Relaxed structures: Co2CrFe3O8

Biaxial strain was applied to Co2CrFe3O8 in the (0001) plane. Positive strain is tensile. Indices refer to the conventional cell of the ordered crystal (R-3m). On the cubic axes of the simpler crystal in which Cr and Fe aren't told apart, (0001) is of the type {111}. The atoms and the rest of the lattice relaxed, so that the only stress is the imposed one.

Co2CrFe3O8 (R-3m), spin-polarized, relaxed in PBE (VASP):
{"group": "R-3m", "cell": {"a": 5.849, "c": 14.694}, "sites": [["Co", "6c", 0, 0, 0.3706], ["Cr", "3a", 0, 0, 0], ["Fe", "9d", 0, 0.5, 0.5], ["O", "6c", 0, 0, 0.2428], ["O", "18h", 0.0215, 0.5108, 0.7488]]}

Co2CrFe3O8 (R-3m), -1.5% biaxial strain in the (0001) plane, spin-polarized, relaxed in PBE (VASP):
{"group": "R-3m", "cell": {"a": 5.761, "c": 14.877}, "sites": [["Co", "6c", 0, 0, 0.3687], ["Cr", "3a", 0, 0, 0], ["Fe", "9d", 0, 0.5, 0.5], ["O", "6c", 0, 0, 0.2431], ["O", "18h", 0.0207, 0.5104, 0.7488]]}

Co2CrFe3O8 (R-3m), -0.75% biaxial strain in the (0001) plane, spin-polarized, relaxed in PBE (VASP):
{"group": "R-3m", "cell": {"a": 5.805, "c": 14.785}, "sites": [["Co", "6c", 0, 0, 0.3697], ["Cr", "3a", 0, 0, 0], ["Fe", "9d", 0, 0.5, 0.5], ["O", "6c", 0, 0, 0.2429], ["O", "18h", 0.0211, 0.5106, 0.7488]]}

Co2CrFe3O8 (R-3m), +0.75% biaxial strain in the (0001) plane, spin-polarized, relaxed in PBE (VASP):
{"group": "R-3m", "cell": {"a": 5.893, "c": 14.605}, "sites": [["Co", "6c", 0, 0, 0.3715], ["Cr", "3a", 0, 0, 0], ["Fe", "9d", 0, 0.5, 0.5], ["O", "6c", 0, 0, 0.2426], ["O", "18h", 0.0219, 0.511, 0.7489]]}

Co2CrFe3O8 (R-3m), +1.5% biaxial strain in the (0001) plane, spin-polarized, relaxed in PBE (VASP):
{"group": "R-3m", "cell": {"a": 5.937, "c": 14.518}, "sites": [["Co", "6c", 0, 0, 0.3724], ["Cr", "3a", 0, 0, 0], ["Fe", "9d", 0, 0.5, 0.5], ["O", "6c", 0, 0, 0.2425], ["O", "18h", 0.0223, 0.5111, 0.749]]}

Co2CrFe3O8 (R-3m), +1.5% biaxial strain in the (0001) plane, other dimensions held, spin-polarized, relaxed in PBE (VASP):
{"group": "R-3m", "cell": {"a": 5.937, "c": 14.695}, "sites": [["Co", "6c", 0, 0, 0.1285], ["Cr", "3b", 0, 0, 0.5], ["Fe", "9e", 0, 0.5, 0], ["O", "6c", 0, 0, 0.2576], ["O", "18h", 0.0227, 0.5114, 0.2489]]}
